Relaxed structures: SrTiO3

One point defect at a time was put into SrTiO3: Sr vacancy; H interstitial. The perfect cell has 40 atoms. Its lattice was held, and the atoms relaxed.

A neutral Sr vacancy in SrTiO3 (Pm-3m), 40-atom cell, relaxed in PBE (Quantum ESPRESSO):
{"group": "Pm-3m", "cell": {"a": 7.867}, "sites": [["O", "12i", 0, 0.2569, 0.2569], ["O", "12j", 0.251, 0.251, 0.5], ["Sr", "1b", 0.5, 0.5, 0.5], ["Sr", "3c", 0, 0.5, 0.5], ["Sr", "3d", 0, 0, 0.5], ["Ti", "8g", 0.2467, 0.2467, 0.2467]]}

A neutral H interstitial in SrTiO3 (Pm-3m), 40-atom cell, spin-polarized, relaxed in PBE (Quantum ESPRESSO):
{"group": "P4/mmm", "cell": {"a": 7.867, "c": 7.867}, "sites": [["H", "1a", 0, 0, 0], ["O", "4l", 0, 0.26, 0], ["O", "4m", 0, 0.2499, 0.5], ["O", "4n", 0.2537, 0.5, 0], ["O", "4o", 0.2503, 0.5, 0.5], ["O", "8r", 0.25, 0.25, 0.2506], ["Sr", "2g", 0, 0, 0.2728], ["Sr", "2h", 0.5, 0.5, 0.2456], ["Sr", "4i", 0, 0.5, 0.2485], ["Ti", "4j", 0.2501, 0.2501, 0], ["Ti", "4k", 0.252, 0.252, 0.5]]}
